Relaxed structures: Cu

Films of Cu with (0001) faces were cut to different thicknesses. Each has the bulk's composition, and bare surfaces. The in-plane lattice was held at the bulk's, and all atoms relaxed.

The (0001) surface of Cu (P63/mmc), 4.2 Å film, relaxed in PBE (GPAW):
2
Lattice="2.5778 0 0 -1.2889 2.2324 0 0 0 15.0957" pbc="T T F"
Cu 0 1.488 6.505
Cu 0 0 8.591

The (0001) surface of Cu (P63/mmc), 6.3 Å film, relaxed in PBE (GPAW):
3
Lattice="2.5778 0 0 -1.2889 2.2324 0 0 0 17.1914" pbc="T T F"
Cu 0 1.488 6.524
Cu 0 0 8.596
Cu 1.289 0.744 10.667

The (0001) surface of Cu (P63/mmc), 14.7 Å film, relaxed in PBE (GPAW):
7
Lattice="2.5778 0 0 -1.2889 2.2324 0 0 0 25.5742" pbc="T T F"
Cu 0 1.488 6.514
Cu 0 0 8.593
Cu 1.289 0.744 10.686
Cu 0 0 12.787
Cu 0 1.488 14.888
Cu 0 0 16.981
Cu 1.289 0.744 19.06
